Crystal record: Pd3Cu3Sn2 (R3m)

Pd3Cu3Sn2 was derived from Co3Cu3Sn2 (R3m; itself made from Ni3Sn by substitution) by replacing Co by Pd.

We optimised the atoms and lattice with plane-wave PBEsol, keeping the symmetry. For comparison we relaxed it with the machine-learned potential PET-OMat-S.

Computing times, on virtual CPUs of a shared Intel Xeon (Granite Rapids) server
Method | k-points | One run
PBEsol | 11×11×11 | 2.8 min on 4 CPUs
r2SCAN+rVV10 | 11×11×11 | 5.2 min on 1 CPU
PET-OMat-S | n/a | under 1 s on 1 CPU
One run is the wall time to compute the 8-atom cell from scratch, at fixed geometry with those k-points, plus any analysis of its bands, orbitals and charges, which differs between methods.

A machine-learned potential finds that this structure, once disturbed, distorts and gains at least 26 meV per atom. The density of states is a broadened average over interpolated bands, and can be 20% or more from the value at the Fermi level itself.

data_Pd3Cu3Sn2
_symmetry_space_group_name_H-M 'R3m'
_symmetry_Int_Tables_number 160
_cell_length_a 4.375
_cell_length_b 4.375
_cell_length_c 21.538
_cell_angle_alpha 90
_cell_angle_beta 90
_cell_angle_gamma 120
loop_
_atom_site_label
_atom_site_fract_x
_atom_site_fract_y
_atom_site_fract_z
Pd1 0 0 0.7534
Pd2 0 0 0.3669
Pd3 0 0 0.8821
Cu1 0 0 0.1288
Cu2 0 0 0.2469
Cu3 0 0 0.6217
Sn1 0 0 0.0042
Sn2 0 0 0.496

At 0 K, PET-OMat-S finds almost no stiffness against one strain.

Property | Method and value
Formation energy (eV/atom) | PBEsol gives −0.262, PET-OMat-S gives −0.248
Volume per atom (Å³) | PBEsol gives 14.87, PET-OMat-S gives 15.58
Density of states at E_F (states/eV per atom) | PBEsol gives 0.35

It has no band gap in PBEsol.